Relaxed structures: Ru2Cl5I

One point defect at a time was put into Ru2Cl5I: Cl vacancy (site 3 of 3); Xe interstitial. The perfect cell has 32 atoms. Its lattice was held, and the atoms relaxed.

A neutral Cl vacancy (site 3 of 3) in Ru2Cl5I (Amm2), 32-atom cell, relaxed in r2SCAN+rVV10:
31
Lattice="-5.662 0 6.4283 -5.662 0 -6.4283 0 -10.6393 0" pbc="T T T"
I -5.672 -10.635 -4.235
Cl -5.691 -6.972 -4.158
Cl -5.505 -3.664 -4.089
Ru -4.22 -5.467 -3.274
Ru -6.953 -5.294 -3.141
Cl -2.831 -7.169 -2.466
Cl -8.493 -6.857 -2.243
Cl -8.493 -3.686 -2.247
Cl -2.831 -0.03 -1.961
Cl -8.493 -10.6 -1.947
Cl -5.658 -8.974 -0.953
I -5.432 -5.218 -0.968
Cl -5.674 -1.619 -0.969
Ru -9.915 -10.621 -0.019
Ru -7.071 -10.621 -0.019
Ru -4.252 -10.634 -0.029
Ru -1.41 -10.634 -0.029
Cl -2.831 -1.671 0.838
Cl -8.493 -8.963 0.865
Cl -2.831 -8.965 0.852
Cl -8.493 -1.647 0.865
Cl -8.493 -5.472 1.251
Cl -2.831 -5.27 1.461
I -5.652 -10.635 2.193
Cl -5.633 -6.972 2.271
Cl -5.819 -3.664 2.34
Ru -7.104 -5.467 3.154
Ru -4.371 -5.294 3.287
Cl -5.666 -8.974 5.476
I -5.892 -5.218 5.46
Cl -5.65 -1.619 5.46

A neutral Cl vacancy (site 3 of 3) in Ru2Cl5I (Amm2), 32-atom cell, relaxed in rVV10:
31
Lattice="-5.7848 0 6.4181 -5.7848 0 -6.4181 0 -10.5561 0" pbc="T T T"
I -5.797 -10.541 -4.195
Cl -5.809 -6.947 -4.171
Cl -5.631 -3.597 -4.096
Ru -4.3 -5.417 -3.273
Ru -7.108 -5.258 -3.146
Cl -2.892 -7.133 -2.438
Cl -8.677 -6.844 -2.243
Cl -8.677 -3.631 -2.241
Cl -8.677 -10.526 -1.98
Cl -2.892 -0.047 -1.995
Cl -5.78 -8.879 -0.958
Cl -5.796 -1.636 -0.964
I -5.557 -5.177 -0.942
Ru -4.331 -10.553 -0.022
Ru -1.454 -10.553 -0.022
Ru -10.119 -10.538 -0.011
Ru -7.235 -10.538 -0.011
Cl -8.677 -8.853 0.878
Cl -2.892 -8.854 0.867
Cl -8.677 -1.669 0.895
Cl -2.892 -1.695 0.867
Cl -8.677 -5.397 1.209
Cl -2.892 -5.24 1.409
I -5.772 -10.541 2.224
Cl -5.76 -6.947 2.247
Cl -5.938 -3.597 2.322
Ru -7.27 -5.417 3.145
Ru -4.462 -5.258 3.272
Cl -5.79 -8.879 5.46
I -6.013 -5.177 5.476
Cl -5.774 -1.636 5.454

A neutral Xe interstitial in Ru2Cl5I (Amm2), 32-atom cell, relaxed in r2SCAN+rVV10:
33
Lattice="-5.662 0 6.4283 -5.662 0 -6.4283 0 -10.6393 0" pbc="T T T"
I -5.442 -0.064 -4.552
Cl -5.679 -7.091 -3.911
Cl -5.625 -3.799 -3.835
Ru -7.064 -5.438 -3.001
Ru -4.373 -5.504 -2.776
Cl -8.361 -10.3 -2.358
Cl -8.55 -3.759 -2.304
Cl -8.52 -7.085 -2.169
Cl -2.695 -10.01 -2.039
Cl -2.884 -7.097 -1.898
Cl -2.875 -4.185 -1.519
Cl -5.404 -1.377 -1.397
Cl -5.538 -8.741 -0.983
I -5.918 -5.316 -0.648
Ru -9.798 -10.509 -0.415
Ru -6.931 -10.512 -0.412
Ru -4.117 -10.436 -0.203
Ru -1.293 -10.429 -0.202
Cl -8.36 -1.666 -0.11
Cl -2.7 -1.526 0.57
Cl -8.364 -8.982 0.678
Cl -2.71 -8.915 0.942
Cl -2.877 -5.46 1.521
Cl -8.538 -5.531 1.779
I -5.633 -0.118 1.878
Cl -5.738 -7.116 2.521
Cl -5.769 -3.841 2.582
Xe -8.443 -2.032 2.842
Ru -4.345 -5.464 3.432
Ru -7.041 -5.522 3.652
Cl -5.67 -1.377 5.033
Cl -5.534 -8.742 5.438
I -5.503 -5.331 5.782

A neutral Xe interstitial in Ru2Cl5I (Amm2), 32-atom cell, relaxed in rVV10:
33
Lattice="-5.7848 0 6.4181 -5.7848 0 -6.4181 0 -10.5561 0" pbc="T T T"
I -5.496 -0.028 -4.48
Cl -5.869 -7.031 -3.928
Cl -5.812 -3.728 -3.883
Ru -7.334 -5.365 -3.043
Ru -4.481 -5.441 -2.794
Cl -8.481 -10.238 -2.379
Cl -8.804 -3.626 -2.377
Cl -8.748 -7.057 -2.168
Cl -2.687 -9.949 -2.017
Cl -3.016 -7.071 -1.917
Cl -2.996 -4.121 -1.473
Cl -5.457 -1.417 -1.351
Cl -5.594 -8.663 -0.955
I -6.112 -5.242 -0.671
Ru -9.941 -10.441 -0.398
Ru -7.034 -10.445 -0.393
Ru -4.134 -10.37 -0.146
Ru -1.282 -10.357 -0.142
Cl -8.476 -1.712 -0.105
Cl -8.487 -8.883 0.7
Cl -2.699 -1.562 0.67
Cl -2.718 -8.808 0.994
Cl -2.998 -5.438 1.415
Cl -8.782 -5.491 1.683
I -5.71 -0.125 1.941
Cl -5.911 -7.078 2.498
Cl -5.936 -3.807 2.521
Xe -8.623 -2.023 2.837
Ru -4.432 -5.41 3.382
Ru -7.298 -5.477 3.625
Cl -5.748 -1.421 5.075
Cl -5.609 -8.668 5.445
I -5.676 -5.269 5.748
